Tetragonal VTa5Pt2 from first principles

VTa5Pt2 was derived from TiTa5Pt2 (P-4m2) by replacing Ti by V.

How was it computed?
We optimised the atoms and lattice with plane-wave r2SCAN in our DFT code, keeping the symmetry. We then ran the hybrid HSE06 (our DFT code) and PBEsol+SOC (VASP) on the result. For comparison we relaxed it with PBEsol (our DFT code).

Computing times, on virtual CPUs of a shared AMD EPYC server
Method | k-points | One run
r2SCAN (our DFT code) | 7×7×7 | 1.9 min on 1 CPU
PBEsol (our DFT code) | 7×7×7 | 91 s on 1 CPU
PBEsol+SOC (VASP) | 7×7×7 | not given
LAK (VASP) | 7×7×7 | not given
HSE06 (our DFT code) | 6×6×6 | 7.2 min on 8 CPUs
PBEsol+DMFT (w2dynamics) | 8×8×8 | not given
One run is the wall time to compute the 8-atom cell from scratch, at fixed geometry with those k-points, plus any analysis of its bands, orbitals and charges, which differs between methods. DMFT's k-points and times are for primitive cells, which can have fewer atoms, and one run covers its bands and all the iterations of its loop.

r2SCAN tends to overstate a metal's moments. HSE06 tends to make a metal's bands too wide and its moments too large, so a GGA is often nearer to measurement. The density of states is a broadened average over interpolated bands, and can be 20% or more from the value at the Fermi level itself. The spins were started parallel, and another order may lie lower.

Where are the atoms?
Tetragonal, P-4m2 (No. 115), with a = 5.135 Å, c = 5.076 Å
V 1a (0, 0, 0)
Ta 1d (0, 0, 1/2), 4k (1/2, 0.250, 0.246)
Pt 2g (0, 1/2, 0.251)

What does the calculation predict?
Property | Method and value
Formation energy (eV/atom) | r2SCAN gives −0.453, PBEsol gives −0.410
Spin moment per atom (μB) | r2SCAN gives 0.12, HSE06 gives 0.13, PBEsol gives 0.06, PBEsol+SOC gives 0.06
Volume per atom (Å³) | r2SCAN gives 16.73, PBEsol gives 16.41
Bulk modulus (GPa) | PBEsol gives 240
Density of states at E_F (states/eV per atom) | r2SCAN gives 0.84, HSE06 gives 0.53, PBEsol gives 1.19, PBEsol+SOC gives 1.13
Shear modulus (GPa) | PBEsol gives 105
Debye temperature from elasticity (K) | PBEsol gives 326
Highest phonon at Γ (cm⁻¹) | PBEsol gives 271

It has no band gap in r2SCAN, and the states at the Fermi level are mainly Ta d. It has none in HSE06 either. The machine-learned potential MACE-MPA-0 disagrees on the highest TO phonon at Γ, giving 178 cm⁻¹. Dynamical mean-field theory (PBEsol+DMFT in w2dynamics; U = 4.9 eV and J = 0.64 eV on V d) describes the paramagnet at 600 K. Such results depend on U and J. The paramagnet is a Fermi liquid. It has a mass enhancement of 1.2 and no large unscreened d moment.

What is known of its stability?
At 0 K, PBEsol finds no imaginary vibration at the zone centre.